Monoclinic Co10Rh5Ni from first principles

Co10Rh5Ni was built from Co10Pd5Ni (Pm; itself made from Co by substitution) by replacing Pd by Rh.

The geometry is from PBEsol (420 eV cutoff) under symmetry constraints. Single-point runs followed with r2SCAN+rVV10. Values from the machine-learned potential PET-OMat-S follow a separate relaxation.

Computing times, on virtual CPUs of a shared Intel Xeon (Granite Rapids) server
Method | k-points | One run
PBEsol | 8×7×4 | 3.7 min on 16 CPUs
r2SCAN+rVV10 | 8×7×4 | 3.5 min on 12 CPUs
PET-OMat-S | n/a | under 1 s on 1 CPU
One run is the wall time to compute the 16-atom cell from scratch, at fixed geometry with those k-points, plus any analysis of its bands, orbitals and charges, which differs between methods.

The spins were started parallel, and another order may lie lower.

The crystal is monoclinic (Pm). Its primitive cell in fractional coordinates:
a, b, c = 4.395, 5.145, 8.18 Å; α, β, γ = 90°, 90.01°, 90°
Co 0.6678 0.5 0.8744
Co 0.8364 0.2634 0.6289
Co 0.837 0.264 0.121
Co 0.8364 0.7366 0.6289
Co 0.837 0.736 0.121
Co 0.1664 0.266 0.8741
Co 0.1654 0.26 0.3759
Co 0.1664 0.734 0.8741
Co 0.3268 0.5 0.6281
Co 0.1654 0.74 0.3759
Ni 0.3295 0.5 0.1216
Rh 0.6649 0.5 0.3756
Rh 0.6795 0 0.8753
Rh 0.6821 0 0.3747
Rh 0.3201 0 0.6259
Rh 0.3189 0 0.1244

At 0 K, PET-OMat-S finds no imaginary vibration in a supercell of 64 atoms. In PBEsol it is unstable against its elements.

Formation energy (eV/atom): PBEsol gives 0.044, PET-OMat-S gives 0.026
Spin moment per atom (μB): PBEsol gives 1.29, r2SCAN+rVV10 gives 1.49
Volume per atom (Å³): PBEsol gives 11.56, PET-OMat-S gives 11.99
Bulk modulus (GPa): PET-OMat-S gives 125

It has no band gap in PBEsol, and the states at the Fermi level are mainly Co d and Rh d.